Relaxed structures: TiPd3

In TiPd3, one Ti atom in 12 (site 2 of 2) was replaced by As, Sr or Re. All runs used one cell of 48 atoms, in which the atoms and the lattice relaxed.

As substituting for Ti (site 2 of 2) in TiPd3 (P63/mmc), 1 in 12, relaxed in r2SCAN:
{"group": "P-62m", "cell": {"a": 9.553, "c": 8.983}, "sites": [["As", "1a", 0, 0, 0], ["Pd", "3f", 0, 0.5, 0], ["Pd", "3g", 0, 0.1671, 0.5], ["Pd", "6i", 0, 0.8305, 0.2537], ["Pd", "6j", 0.1677, 0.3362, 0], ["Pd", "6k", 0.1665, 0.4999, 0.5], ["Pd", "12l", 0.1667, 0.6659, 0.25], ["Ti", "2c", "1/3", "2/3", 0], ["Ti", "3g", 0, 0.6702, 0.5], ["Ti", "6i", 0, 0.3363, 0.252]]}

As substituting for Ti (site 2 of 2) in TiPd3 (P63/mmc), 1 in 12, relaxed in PBEsol:
{"group": "P-62m", "cell": {"a": 9.486, "c": 8.925}, "sites": [["As", "1a", 0, 0, 0], ["Pd", "3f", 0, 0.5002, 0], ["Pd", "3g", 0, 0.1667, 0.5], ["Pd", "6i", 0, 0.831, 0.2531], ["Pd", "6j", 0.1678, 0.3357, 0], ["Pd", "6k", 0.1668, 0.5002, 0.5], ["Pd", "12l", 0.1667, 0.666, 0.25], ["Ti", "2c", "1/3", "2/3", 0], ["Ti", "3g", 0, 0.6694, 0.5], ["Ti", "6i", 0, 0.3359, 0.2517]]}

Sr substituting for Ti (site 2 of 2) in TiPd3 (P63/mmc), 1 in 12, relaxed in r2SCAN:
{"group": "P-62m", "cell": {"a": 9.613, "c": 9.011}, "sites": [["Pd", "3f", 0, 0.4999, 0], ["Pd", "3g", 0, 0.1673, 0.5], ["Pd", "6i", 0, 0.824, 0.2609], ["Pd", "6j", 0.1729, 0.8262, 0], ["Pd", "6k", 0.1671, 0.4982, 0.5], ["Pd", "12l", 0.166, 0.6621, 0.2512], ["Sr", "1a", 0, 0, 0], ["Ti", "2c", "1/3", "2/3", 0], ["Ti", "3g", 0, 0.6656, 0.5], ["Ti", "6i", 0, 0.3328, 0.2496]]}

Sr substituting for Ti (site 2 of 2) in TiPd3 (P63/mmc), 1 in 12, relaxed in PBEsol:
{"group": "P-62m", "cell": {"a": 9.544, "c": 8.949}, "sites": [["Pd", "3f", 0, 0.4999, 0], ["Pd", "3g", 0, 0.167, 0.5], ["Pd", "6i", 0, 0.8247, 0.2601], ["Pd", "6j", 0.172, 0.8263, 0], ["Pd", "6k", 0.1673, 0.4986, 0.5], ["Pd", "12l", 0.1661, 0.6625, 0.2511], ["Sr", "1a", 0, 0, 0], ["Ti", "2c", "1/3", "2/3", 0], ["Ti", "3g", 0, 0.6656, 0.5], ["Ti", "6i", 0, 0.3325, 0.2494]]}

Re substituting for Ti (site 2 of 2) in TiPd3 (P63/mmc), 1 in 12, spin-polarized, relaxed in r2SCAN:
{"group": "P-62m", "cell": {"a": 9.552, "c": 8.985}, "sites": [["Pd", "3f", 0, 0.4995, 0], ["Pd", "3g", 0, 0.1672, 0.5], ["Pd", "6i", 0, 0.832, 0.2518], ["Pd", "6j", 0.1675, 0.8325, 0], ["Pd", "6k", 0.1664, 0.4998, 0.5], ["Pd", "12l", 0.1668, 0.6662, 0.2501], ["Re", "1a", 0, 0, 0], ["Ti", "2c", "1/3", "2/3", 0], ["Ti", "3g", 0, 0.6675, 0.5], ["Ti", "6i", 0, 0.3337, 0.2503]]}

Re substituting for Ti (site 2 of 2) in TiPd3 (P63/mmc), 1 in 12, spin-polarized, relaxed in PBEsol:
{"group": "P-62m", "cell": {"a": 9.476, "c": 8.936}, "sites": [["Pd", "3f", 0, 0.4996, 0], ["Pd", "3g", 0, 0.1669, 0.5], ["Pd", "6i", 0, 0.8337, 0.2498], ["Pd", "6j", 0.1665, 0.8333, 0], ["Pd", "6k", 0.1666, 0.5002, 0.5], ["Pd", "12l", 0.1668, 0.6669, 0.25], ["Re", "1a", 0, 0, 0], ["Ti", "2c", "1/3", "2/3", 0], ["Ti", "3g", 0, 0.6664, 0.5], ["Ti", "6i", 0, 0.3341, 0.2507]]}
